Relaxed structures: LaCuOTe

In LaCuOTe, every Te atom was replaced by S or Se. Each began in the structure of LaCuOTe, and the atoms and the lattice relaxed within its symmetry.

LaCuOTe (P4/nmm), relaxed in HSE06 (our DFT code):
{"group": "P4/nmm", "origin": 2, "cell": {"a": 4.175, "c": 9.433}, "sites": [["Cu", "2a", 0.25, 0.75, 0], ["La", "2c", 0.25, 0.25, 0.6242], ["O", "2b", 0.25, 0.75, 0.5], ["Te", "2c", 0.25, 0.25, 0.1757]]}

LaCuOTe (P4/nmm), relaxed in MS0 (VASP):
{"group": "P4/nmm", "origin": 2, "cell": {"a": 4.16, "c": 9.306}, "sites": [["Cu", "2a", 0.25, 0.75, 0], ["La", "2c", 0.25, 0.25, 0.6269], ["O", "2b", 0.25, 0.75, 0.5], ["Te", "2c", 0.25, 0.25, 0.1702]]}

LaCuOS (P4/nmm), relaxed in HSE06 (our DFT code):
{"group": "P4/nmm", "origin": 2, "cell": {"a": 3.984, "c": 8.562}, "sites": [["Cu", "2a", 0.25, 0.75, 0], ["La", "2c", 0.25, 0.25, 0.6462], ["O", "2b", 0.25, 0.75, 0.5], ["S", "2c", 0.25, 0.25, 0.1613]]}

LaCuOS (P4/nmm), relaxed in MS0 (VASP):
{"group": "P4/nmm", "origin": 2, "cell": {"a": 3.967, "c": 8.53}, "sites": [["Cu", "2a", 0.25, 0.75, 0], ["La", "2c", 0.25, 0.25, 0.6478], ["O", "2b", 0.25, 0.75, 0.5], ["S", "2c", 0.25, 0.25, 0.1583]]}

LaCuOSe (P4/nmm), relaxed in HSE06 (our DFT code):
{"group": "P4/nmm", "origin": 2, "cell": {"a": 4.059, "c": 8.863}, "sites": [["Cu", "2a", 0.25, 0.75, 0], ["La", "2c", 0.25, 0.25, 0.6379], ["O", "2b", 0.25, 0.75, 0.5], ["Se", "2c", 0.25, 0.25, 0.1693]]}

LaCuOSe (P4/nmm), relaxed in MS0 (VASP):
{"group": "P4/nmm", "origin": 2, "cell": {"a": 4.037, "c": 8.799}, "sites": [["Cu", "2a", 0.25, 0.75, 0], ["La", "2c", 0.25, 0.25, 0.6402], ["O", "2b", 0.25, 0.75, 0.5], ["Se", "2c", 0.25, 0.25, 0.1654]]}

LaCuOSe (P4/nmm), held on the lattice of LaCuOTe, relaxed in HSE06 (our DFT code):
{"group": "P4/nmm", "origin": 2, "cell": {"a": 4.175, "c": 9.433}, "sites": [["Cu", "2a", 0.25, 0.75, 0], ["La", "2c", 0.25, 0.25, 0.6287], ["O", "2b", 0.25, 0.75, 0.5], ["Se", "2c", 0.25, 0.25, 0.1653]]}

LaCuOSe (P4/nmm), held on the lattice of LaCuOTe, relaxed in PBEsol (VASP):
{"group": "P4/nmm", "origin": 2, "cell": {"a": 4.135, "c": 9.177}, "sites": [["Cu", "2a", 0.25, 0.75, 0], ["La", "2c", 0.25, 0.25, 0.6332], ["O", "2b", 0.25, 0.75, 0.5], ["Se", "2c", 0.25, 0.25, 0.1629]]}

LaCuOSe (P4/nmm), held on the lattice of LaCuOTe, relaxed in MS0 (VASP):
{"group": "P4/nmm", "origin": 2, "cell": {"a": 4.16, "c": 9.305}, "sites": [["Cu", "2a", 0.25, 0.75, 0], ["La", "2c", 0.25, 0.25, 0.6313], ["O", "2b", 0.25, 0.75, 0.5], ["Se", "2c", 0.25, 0.25, 0.1605]]}
